K4PtP2 (R-3m)

The starting structure is a calculated one from the Alexandria database (agm006036435).

We optimised the atoms and lattice with plane-wave r2SCAN in VASP, keeping the symmetry. For comparison we relaxed it with PBEsol (VASP) and the machine-learned potential PET-OMat-S.

Computing times, on virtual CPUs of a shared AMD EPYC server
Method | k-points | One run
r2SCAN (VASP) | 8×8×8 | not given
r2SCAN (GPAW) | 8×8×8 | 14 min on 8 CPUs
PBEsol (VASP) | 8×8×8 | not given
rSCAN (VASP) | 8×8×8 | not given
r2SCAN-L (VASP) | 8×8×8 | not given
HSE06 (VASP) | 5×5×5 | not given
PET-OMat-S | n/a | under 1 s on 1 CPU
One run is the wall time to compute the 7-atom cell from scratch, at fixed geometry with those k-points, plus any analysis of its bands, orbitals and charges, which differs between methods.

The formation energy's elemental references include orthorhombic P. The density of states is a broadened average over interpolated bands, and can be 20% or more from the value at the Fermi level itself.

data_K4PtP2
_symmetry_space_group_name_H-M 'R-3m'
_symmetry_Int_Tables_number 166
_cell_length_a 5.542
_cell_length_b 5.542
_cell_length_c 26.589
_cell_angle_alpha 90
_cell_angle_beta 90
_cell_angle_gamma 120
loop_
_atom_site_label
_atom_site_fract_x
_atom_site_fract_y
_atom_site_fract_z
P1 0 0 0.084
K1 0 0 0.2089
K2 0 0 0.3727
Pt1 0 0 0

At 0 K, PET-OMat-S finds no imaginary vibration in a supercell of 28 atoms.

Formation energy (eV/atom): r2SCAN gives −0.492, PBEsol gives −0.346, PET-OMat-S gives −0.413
Volume per atom (Å³): r2SCAN gives 33.68, PBEsol gives 32.87, PET-OMat-S gives 34.62
Bulk modulus (GPa): PET-OMat-S gives 17
Density of states at E_F (states/eV per atom): r2SCAN gives 0.86, PBEsol gives 0.81

It has no band gap in r2SCAN, and the states at the Fermi level are mainly Pt d and P p.